Relaxed structures: LiGaO2

Films of LiGaO2 with (100) faces were cut to different thicknesses. Each has the bulk's composition, and bare surfaces. The in-plane lattice was held at the bulk's, and all atoms relaxed.

The (100) surface of LiGaO2 (Pna21), 5.4 Å film, relaxed in PBEsol (Quantum ESPRESSO):
16
Lattice="6.3607 0 0 0 5.0114 0 0 0 16.6816" pbc="T T F"
O 0.771 0.786 6.748
O 5.59 3.292 6.746
Li 4.01 2.319 6.788
Li 2.35 4.825 6.789
O 3.893 0.545 7.391
Ga 0.715 2.499 7.389
O 2.467 3.05 7.391
Ga 5.645 5.003 7.39
O 5.648 0.544 9.291
Ga 2.465 2.498 9.292
O 0.712 3.05 9.291
Ga 3.896 5.005 9.293
O 2.41 0.786 9.936
Li 5.531 2.319 9.893
O 3.951 3.292 9.934
Li 0.83 4.825 9.893

The (100) surface of LiGaO2 (Pna21), 8.1 Å film, relaxed in PBEsol (Quantum ESPRESSO):
24
Lattice="6.3607 0 0 0 5.0114 0 0 0 19.3821" pbc="T T F"
O 3.932 0.596 6.545
O 0.694 0.611 6.619
Li 3.904 2.404 6.641
Ga 0.746 2.352 6.942
Li 2.394 0.001 7.306
Ga 5.41 0.025 7.315
O 5.558 3.154 7.324
O 2.285 3.075 7.526
O 5.524 0.533 9.171
O 2.427 0.666 9.314
Ga 2.381 2.522 9.342
Li 5.549 2.506 9.332
Li 0.811 0 10.05
Ga 3.979 0.017 10.04
O 3.934 3.171 10.068
O 0.836 3.039 10.211
O 4.075 0.569 11.856
O 0.802 0.648 12.058
Ga 0.951 2.53 12.067
Li 3.966 2.507 12.076
Ga 5.615 4.858 12.441
Li 2.457 4.91 12.741
O 2.428 3.102 12.837
O 5.667 3.116 12.763

The (100) surface of LiGaO2 (Pna21), 10.8 Å film, relaxed in PBEsol (Quantum ESPRESSO):
32
Lattice="6.3607 0 0 0 5.0114 0 0 0 22.0826" pbc="T T F"
O 3.958 0.591 6.53
O 0.718 0.605 6.638
Li 3.936 2.4 6.606
Ga 0.77 2.35 6.941
Ga 5.424 0.027 7.329
O 5.582 3.151 7.33
Li 2.429 5.01 7.326
O 2.322 3.063 7.51
O 5.54 0.535 9.174
O 2.482 0.642 9.333
Ga 2.445 2.492 9.309
Li 5.569 2.509 9.312
Li 0.816 0.011 10.078
Ga 4.037 0.012 10.117
O 3.957 3.156 10.106
O 0.901 3.05 10.177
O 4.081 0.544 11.905
O 0.776 0.65 11.976
Ga 0.857 2.518 11.966
Li 3.996 2.517 12.004
O 5.662 3.148 12.75
Li 2.389 0.004 12.77
Ga 5.626 4.998 12.774
O 2.36 3.041 12.909
O 5.502 0.557 14.572
O 2.402 0.645 14.752
Ga 2.244 2.533 14.754
Li 5.61 2.504 14.757
Ga 3.95 4.856 15.141
O 3.898 3.111 15.444
Li 0.756 4.905 15.477
O 0.777 3.096 15.553

The (100) surface of LiGaO2 (Pna21), 13.5 Å film, relaxed in PBEsol (Quantum ESPRESSO):
40
Lattice="6.3607 0 0 0 5.0114 0 0 0 24.7831" pbc="T T F"
O 3.919 0.589 6.521
O 0.683 0.604 6.625
Li 3.9 2.398 6.596
Ga 0.737 2.348 6.929
Ga 5.388 0.026 7.315
O 5.548 3.15 7.314
Li 2.393 5.008 7.325
O 2.288 3.06 7.507
O 5.509 0.531 9.16
O 2.448 0.639 9.336
Ga 2.41 2.488 9.304
Li 5.53 2.506 9.291
Li 0.777 0.006 10.095
Ga 4.012 0.013 10.115
O 3.923 3.154 10.101
O 0.86 3.039 10.17
O 4.059 0.548 11.898
Ga 0.797 2.493 11.947
O 0.724 0.633 11.998
Li 3.971 2.519 11.984
Li 2.389 0.013 12.799
O 5.636 3.138 12.785
Ga 5.564 4.999 12.836
O 2.301 3.054 12.886
O 5.501 0.534 14.614
O 2.437 0.649 14.682
Ga 2.349 2.519 14.668
Li 5.583 2.512 14.689
O 3.912 3.144 15.447
Li 0.83 0 15.492
Ga 3.95 4.994 15.479
O 0.851 3.037 15.623
O 4.073 0.554 17.276
O 0.812 0.644 17.469
Ga 0.973 2.532 17.468
Li 3.968 2.502 17.458
Ga 5.623 4.854 17.854
O 5.677 3.11 18.158
Li 2.46 4.904 18.187
O 2.442 3.094 18.262
